Relaxed structures: Nb3Mo2Ru

Films of Nb3Mo2Ru with (010) faces were cut to different thicknesses. Each has the bulk's composition, and bare surfaces. Indices refer to the conventional cell of the ordered crystal (Cmmm). On the cubic axes of the simpler crystal in which Mo and Ru aren't told apart, (010) is of the type {110}. The in-plane lattice was held at the bulk's, and all atoms relaxed.

The (010) surface of Nb3Mo2Ru (Cmmm), 6.7 Å film, relaxed in r2SCAN:
12
Lattice="6.3983 0 0 0 4.5251 0 0 0 17.52" pbc="T T F"
Nb 1.611 0 6.544
Nb 4.787 0 6.544
Mo 0 2.263 6.542
Ru 3.199 2.263 6.679
Mo 0 0 8.76
Mo 3.199 0 8.76
Nb 1.583 2.263 8.76
Nb 4.816 2.263 8.76
Ru 3.199 2.263 10.841
Nb 1.611 0 10.976
Nb 4.787 0 10.976
Mo 0 2.263 10.978

The (010) surface of Nb3Mo2Ru (Cmmm), 6.7 Å film, relaxed in PBEsol:
12
Lattice="6.3504 0 0 0 4.4919 0 0 0 17.52" pbc="T T F"
Nb 1.598 0 6.56
Nb 4.753 0 6.56
Mo 0 2.246 6.56
Ru 3.175 2.246 6.692
Mo 0 0 8.76
Mo 3.175 0 8.76
Nb 1.569 2.246 8.76
Nb 4.782 2.246 8.76
Ru 3.175 2.246 10.828
Nb 1.598 0 10.96
Nb 4.753 0 10.96
Mo 0 2.246 10.96

The (010) surface of Nb3Mo2Ru (Cmmm), 13.5 Å film, relaxed in r2SCAN:
24
Lattice="6.3983 0 0 0 4.5251 0 0 0 24.2628" pbc="T T F"
Nb 1.597 0 6.548
Nb 4.801 0 6.548
Mo 0 2.263 6.519
Ru 3.199 2.263 6.657
Mo 0 0 8.707
Mo 3.199 0 8.75
Nb 1.595 2.263 8.725
Nb 4.803 2.263 8.725
Nb 1.594 0 11.003
Nb 4.804 0 11.003
Mo 0 2.263 11.004
Ru 3.199 2.263 11.014
Ru 3.199 0 13.249
Mo 0 0 13.259
Nb 1.594 2.263 13.26
Nb 4.804 2.263 13.26
Nb 1.595 0 15.538
Nb 4.803 0 15.538
Mo 3.199 2.263 15.513
Mo 0 2.263 15.555
Ru 3.199 0 17.606
Mo 0 0 17.743
Nb 1.597 2.263 17.714
Nb 4.801 2.263 17.714

The (010) surface of Nb3Mo2Ru (Cmmm), 13.5 Å film, relaxed in PBEsol:
24
Lattice="6.3504 0 0 0 4.4919 0 0 0 24.2628" pbc="T T F"
Nb 1.586 0 6.586
Nb 4.765 0 6.586
Mo 0 2.246 6.566
Ru 3.175 2.246 6.696
Mo 0 0 8.734
Mo 3.175 0 8.773
Nb 1.581 2.246 8.752
Nb 4.77 2.246 8.752
Nb 1.582 0 11.013
Nb 4.768 0 11.013
Mo 0 2.246 11.012
Ru 3.175 2.246 11.017
Ru 3.175 0 13.246
Mo 0 0 13.251
Nb 1.582 2.246 13.25
Nb 4.768 2.246 13.25
Nb 1.581 0 15.51
Nb 4.77 0 15.51
Mo 0 2.246 15.529
Mo 3.175 2.246 15.49
Ru 3.175 0 17.567
Mo 0 0 17.697
Nb 1.586 2.246 17.676
Nb 4.765 2.246 17.676

The (010) surface of Nb3Mo2Ru (Cmmm), 20.2 Å film, relaxed in r2SCAN:
36
Lattice="6.3983 0 0 0 4.5251 0 0 0 31.0055" pbc="T T F"
Nb 1.598 0 6.521
Nb 4.8 0 6.521
Mo 0 2.263 6.49
Ru 3.199 2.263 6.632
Mo 0 0 8.684
Mo 3.199 0 8.731
Nb 1.595 2.263 8.704
Nb 4.803 2.263 8.704
Nb 1.597 0 10.98
Nb 4.801 0 10.98
Mo 0 2.263 10.977
Ru 3.199 2.263 10.99
Mo 0 0 13.224
Ru 3.199 0 13.227
Nb 1.591 2.263 13.239
Nb 4.808 2.263 13.239
Nb 1.603 0 15.503
Nb 4.795 0 15.503
Mo 0 2.263 15.503
Mo 3.199 2.263 15.503
Mo 0 0 17.781
Ru 3.199 0 17.779
Nb 1.591 2.263 17.767
Nb 4.808 2.263 17.767
Nb 1.597 0 20.025
Nb 4.801 0 20.025
Mo 0 2.263 20.029
Ru 3.199 2.263 20.015
Mo 0 0 22.322
Mo 3.199 0 22.275
Nb 1.595 2.263 22.301
Nb 4.803 2.263 22.301
Ru 3.199 2.263 24.374
Nb 1.598 0 24.484
Nb 4.8 0 24.484
Mo 0 2.263 24.516

The (010) surface of Nb3Mo2Ru (Cmmm), 20.2 Å film, relaxed in PBEsol:
36
Lattice="6.3504 0 0 0 4.4919 0 0 0 31.0055" pbc="T T F"
Nb 1.587 0 6.586
Nb 4.764 0 6.586
Mo 0 2.246 6.561
Ru 3.175 2.246 6.695
Mo 0 0 8.736
Mo 3.175 0 8.78
Nb 1.581 2.246 8.757
Nb 4.77 2.246 8.757
Nb 1.584 0 11.014
Nb 4.767 0 11.014
Mo 0 2.246 11.012
Ru 3.175 2.246 11.021
Mo 0 0 13.242
Ru 3.175 0 13.246
Nb 1.579 2.246 13.255
Nb 4.772 2.246 13.255
Nb 1.589 0 15.503
Nb 4.762 0 15.503
Mo 0 2.246 15.503
Mo 3.175 2.246 15.503
Mo 0 0 17.764
Ru 3.175 0 17.759
Nb 1.579 2.246 17.75
Nb 4.772 2.246 17.75
Nb 1.584 0 19.991
Nb 4.767 0 19.991
Mo 0 2.246 19.994
Ru 3.175 2.246 19.985
Mo 3.175 0 22.226
Nb 1.581 2.246 22.249
Nb 4.77 2.246 22.249
Mo 0 0 22.269
Ru 3.175 2.246 24.31
Nb 1.587 0 24.42
Nb 4.764 0 24.42
Mo 0 2.246 24.445
